Relaxed structures: AuSn5Sb4

Films of AuSn5Sb4 with (100) faces were cut to different thicknesses. Each has the bulk's composition, and bare surfaces. Indices refer to the conventional cell of the ordered crystal (I4/mmm). The in-plane lattice was held at the bulk's, and all atoms relaxed.

The (100) surface of AuSn5Sb4 (I4/mmm), 4.2 Å film, relaxed in r2SCAN:
20
Lattice="30.1646 0 0 0 4.2854 0 0 0 15.1238" pbc="T T F"
Sb 2.978 2.143 5.95
Sb 27.186 2.143 5.95
Sn 0 2.143 6.423
Sb 9.127 2.143 6.533
Sb 21.037 2.143 6.533
Sn 6.049 2.143 6.699
Sn 24.115 2.143 6.699
Au 15.082 2.143 6.935
Sn 12.309 2.143 7.202
Sn 17.855 2.143 7.202
Sn 2.773 0 7.921
Sn 27.392 0 7.921
Au 0 0 8.189
Sn 9.033 0 8.425
Sn 21.132 0 8.425
Sb 5.955 0 8.59
Sb 24.21 0 8.59
Sn 15.082 0 8.701
Sb 12.104 0 9.174
Sb 18.061 0 9.174

The (100) surface of AuSn5Sb4 (I4/mmm), 4.2 Å film, relaxed in PBEsol:
20
Lattice="29.9282 0 0 0 4.247 0 0 0 15.1238" pbc="T T F"
Sb 2.972 2.124 5.925
Sb 26.956 2.124 5.925
Sn 0 2.124 6.439
Sb 9.059 2.124 6.494
Sb 20.869 2.124 6.494
Sn 5.994 2.124 6.705
Sn 23.934 2.124 6.705
Au 14.964 2.124 6.943
Sn 12.197 2.124 7.216
Sn 17.731 2.124 7.216
Sn 2.767 0 7.908
Sn 27.162 0 7.908
Au 0 0 8.181
Sn 8.97 0 8.419
Sn 20.959 0 8.419
Sb 5.905 0 8.63
Sb 24.023 0 8.63
Sn 14.964 0 8.685
Sb 11.992 0 9.199
Sb 17.936 0 9.199

The (100) surface of AuSn5Sb4 (I4/mmm), 6.4 Å film, relaxed in r2SCAN:
30
Lattice="30.1646 0 0 0 4.2854 0 0 0 17.2476" pbc="T T F"
Sb 2.971 2.143 6.418
Sb 27.193 2.143 6.418
Sn 6.036 2.143 6.538
Sb 9.16 2.143 6.489
Sb 21.005 2.143 6.489
Sn 24.129 2.143 6.538
Sn 12.242 2.143 6.559
Sn 17.923 2.143 6.559
Au 15.082 2.143 6.789
Sn 0 2.143 6.915
Au 0 0 8.624
Sn 2.947 0 8.624
Sb 5.975 0 8.624
Sn 9.063 0 8.624
Sb 12.057 0 8.624
Sn 15.082 0 8.624
Sb 18.108 0 8.624
Sn 21.102 0 8.624
Sb 24.19 0 8.624
Sn 27.218 0 8.624
Sn 0 2.143 10.332
Au 15.082 2.143 10.459
Sn 6.036 2.143 10.71
Sn 12.242 2.143 10.688
Sn 17.923 2.143 10.688
Sn 24.129 2.143 10.71
Sb 2.971 2.143 10.83
Sb 9.16 2.143 10.758
Sb 21.005 2.143 10.758
Sb 27.193 2.143 10.83

The (100) surface of AuSn5Sb4 (I4/mmm), 6.4 Å film, relaxed in PBEsol:
30
Lattice="29.9282 0 0 0 4.247 0 0 0 17.2476" pbc="T T F"
Sb 2.989 2.124 6.428
Sb 26.939 2.124 6.428
Sn 5.997 2.124 6.549
Sb 9.098 2.124 6.497
Sb 20.83 2.124 6.497
Sn 23.931 2.124 6.549
Sn 12.179 2.124 6.578
Sn 17.749 2.124 6.578
Au 14.964 2.124 6.808
Sn 0 2.124 6.892
Au 0 0 8.624
Sn 2.839 0 8.624
Sb 5.894 0 8.624
Sn 8.944 0 8.624
Sb 11.917 0 8.624
Sn 14.964 0 8.624
Sb 18.011 0 8.624
Sn 20.984 0 8.624
Sb 24.034 0 8.624
Sn 27.09 0 8.624
Sn 0 2.124 10.356
Au 14.964 2.124 10.44
Sn 5.997 2.124 10.699
Sn 12.179 2.124 10.67
Sn 17.749 2.124 10.67
Sn 23.931 2.124 10.699
Sb 2.989 2.124 10.819
Sb 9.098 2.124 10.751
Sb 20.83 2.124 10.751
Sb 26.939 2.124 10.819

The (100) surface of AuSn5Sb4 (I4/mmm), 8.5 Å film, relaxed in r2SCAN:
40
Lattice="30.1646 0 0 0 4.2854 0 0 0 19.3715" pbc="T T F"
Sb 2.981 2.143 5.966
Sb 9.107 2.143 6.016
Sb 21.058 2.143 6.016
Sb 27.183 2.143 5.966
Sn 0 2.143 6.723
Sn 6.062 2.143 6.705
Sn 24.102 2.143 6.705
Sn 12.27 2.143 6.873
Sn 17.894 2.143 6.873
Au 15.082 2.143 7.007
Sn 2.878 0 7.968
Sn 9.007 0 8.022
Sn 21.158 0 8.022
Sn 27.287 0 7.968
Au 0 0 8.466
Sb 6.027 0 8.668
Sb 24.138 0 8.668
Sb 11.97 0 8.798
Sn 15.082 0 8.798
Sb 18.194 0 8.798
Sn 0 2.143 10.573
Sb 3.112 2.143 10.573
Sb 27.053 2.143 10.573
Sb 9.055 2.143 10.703
Sb 21.109 2.143 10.703
Au 15.082 2.143 10.905
Sn 6.075 2.143 11.349
Sn 24.089 2.143 11.349
Sn 12.205 2.143 11.404
Sn 17.96 2.143 11.404
Au 0 0 12.365
Sn 2.812 0 12.499
Sn 27.353 0 12.499
Sn 15.082 0 12.649
Sn 9.02 0 12.667
Sn 21.145 0 12.667
Sb 5.975 0 13.355
Sb 12.101 0 13.406
Sb 18.064 0 13.406
Sb 24.189 0 13.355

The (100) surface of AuSn5Sb4 (I4/mmm), 8.5 Å film, relaxed in PBEsol:
40
Lattice="29.9282 0 0 0 4.247 0 0 0 19.3715" pbc="T T F"
Sb 2.986 2.124 5.969
Sb 9.041 2.124 6.031
Sb 20.888 2.124 6.031
Sb 26.942 2.124 5.969
Sn 0 2.124 6.731
Sn 6.016 2.124 6.776
Sn 23.912 2.124 6.776
Sn 12.16 2.124 6.954
Sn 17.768 2.124 6.954
Au 14.964 2.124 7.056
Sn 2.838 0 7.977
Sn 27.09 0 7.977
Sn 8.925 0 8.055
Sn 21.003 0 8.055
Au 0 0 8.487
Sb 5.955 0 8.766
Sn 14.964 0 8.82
Sb 23.973 0 8.766
Sb 11.853 0 8.905
Sb 18.075 0 8.905
Sb 3.111 2.124 10.466
Sb 26.817 2.124 10.466
Sn 0 2.124 10.551
Sb 9.009 2.124 10.605
Sb 20.919 2.124 10.605
Au 14.964 2.124 10.884
Sn 6.039 2.124 11.316
Sn 23.889 2.124 11.316
Sn 12.126 2.124 11.394
Sn 17.802 2.124 11.394
Au 0 0 12.316
Sn 2.804 0 12.418
Sn 27.125 0 12.418
Sn 8.948 0 12.595
Sn 14.964 0 12.641
Sn 20.981 0 12.595
Sb 5.923 0 13.34
Sb 24.005 0 13.34
Sb 11.978 0 13.402
Sb 17.95 0 13.402
